Computed properties of ScZrAg4 (F-43m)

This crystal was modelled from ScZrCu4 (F-43m) by replacing Cu by Ag.

Method
Our DFT code relaxed the cell in r2SCAN, with our DFT code's soft PAW datasets, plane waves to 500 eV, Gaussian smearing of 0.1 eV. A copy was also relaxed with the hybrid HSE06 (our DFT code).

Computing times, on virtual CPUs of a shared AMD EPYC server
Method | k-points | One run
r2SCAN (our DFT code) | 9×9×9 | 34 s on 1 CPU
OFR2 (VASP) | 9×9×9 | not given
SCAN (VASP) | 9×9×9 | not given
HSE12 (our DFT code) | 7×7×7 | 46 s on 6 CPUs
HSE06 (our DFT code) | 7×7×7 | 43 s on 6 CPUs
One run is the wall time to compute the 6-atom cell from scratch, at fixed geometry with those k-points, plus any analysis of its bands, orbitals and charges, which differs between methods.

A machine-learned potential finds that this structure, once disturbed, distorts and gains at least 5 meV per atom. The plasma energy is the unscreened one, from the bands' slopes on the Fermi surface, which was sampled on a fine grid of its own, and not on the k-mesh. It is not the plasmon's energy, which is shifted by transitions between bands. Among metals that have been measured, Drude fits to optical data mostly come within 10% of such values for simple and noble metals. They are up to about 40% lower for transition metals and their compounds, and lower still for strongly correlated ones. The product ρλ of resistivity and mean free path follows from the Fermi surface alone, which was sampled on a fine grid of its own, and not on the k-mesh. It assumes one mean free path λ for all electrons, and gives neither ρ nor λ by itself. The smaller it is, the less resistivity a thin film's or wire's surfaces add. As a guide to real films it is rough: among metals that have been measured, fits to resistivity against thickness match it for some, and are larger for most, at times tenfold. HSE06 tends to make a metal's bands too wide and its moments too large, so a GGA is often nearer to measurement.

Structure
The crystal is cubic (F-43m). Its primitive cell in JSON:
{"lattice_angstrom": [[0.0, 3.8761, 3.8761], [3.8761, 0.0, 3.8761], [3.8761, 3.8761, 0.0]], "species": ["Sc", "Ag", "Ag", "Ag", "Ag", "Zr"], "fractional": [[0.0, 0.0, 0.0], [0.3751, 0.8747, 0.3751], [0.3751, 0.3751, 0.8747], [0.3751, 0.3751, 0.3751], [0.8747, 0.3751, 0.3751], [0.75, 0.75, 0.75]]}

Properties
Property | r2SCAN | HSE06
Formation energy (eV/atom) | 0.060 | 0.084
Volume per atom (Å³) | 19.41 | 19.69
Drude plasma energy (mean over directions), in eV | 3.44 | n/a
Resistivity times mean free path, ρλ (mean over directions), in 10⁻¹⁶ Ω m² | 12.3 | n/a

It has no band gap in r2SCAN, and the states at the Fermi level are mainly Zr d and Sc d. It has none in HSE12 or HSE06 either.

Stability
At 0 K, PBEsol in our DFT code finds no imaginary vibration at the zone centre, though HSE06 finds a vibration that is very soft or unstable. In r2SCAN it is unstable against its elements.